Orthorhombic MgZnSe2 from first principles

This crystal was modelled from ZnO (P63mc) by replacing O by Se, then making a 2 + 2 superlattice of Zn and Mg (11-20) planes.

Method
PBEsol: plane-wave DFT (VASP), gave the structure
PBE0: hybrid DFT (VASP), at the PBEsol geometry
PET-OMat-S: machine-learned potential, relaxed for itself

Computing times, on virtual CPUs of a shared server
Method | k-points | One run
PBEsol (VASP) | 4×4×4 | 5.4 min on 2 CPUs
PBE0 (VASP) | 2×2×2 | 6.9 min on 6 CPUs
PET-OMat-S | n/a | under 1 s on 1 CPU
One run is the wall time to compute the 16-atom cell from scratch, at fixed geometry with those k-points, plus any analysis of its bands, orbitals and charges, which differs between methods.

Properties
Property | Method and value
Band gap (eV) | PBEsol gives 1.91, PBE0 gives 3.79
Formation energy (eV/atom) | PBEsol gives −0.933, PET-OMat-S gives −0.975
Volume per atom (Å³) | PBEsol gives 24.23, PET-OMat-S gives 25.27
Bulk modulus (GPa) | PET-OMat-S gives 49
Harmonic-mean electron mass (m_e) | PBEsol gives 0.146

In PBEsol the gap is direct in this ordered cell; the valence edge is mainly Se p; the conduction edge is mainly Se s and Zn s.

Stability
At 0 K, PET-OMat-S finds no imaginary vibration in a supercell of 32 atoms.

Structure
The crystal is orthorhombic (Pca21). Its primitive cell in POSCAR format:
MgZnSe2
1.0
6.6466 0 0
0 7.081 0
0 0 8.2376
Se Mg Zn
8 4 4
Direct
0.1128 0.3216 0.9906
0.1293 0.3417 0.5102
0.1128 0.8216 0.2594
0.1293 0.8417 0.7398
0.6128 0.6784 0.9906
0.6293 0.6583 0.5102
0.6128 0.1784 0.2594
0.6293 0.1583 0.7398
0.4988 0.3329 0.9929
0.4988 0.8329 0.2571
0.9988 0.6671 0.9929
0.9988 0.1671 0.2571
0.4985 0.3349 0.5078
0.4985 0.8349 0.7422
0.9985 0.6651 0.5078
0.9985 0.1651 0.7422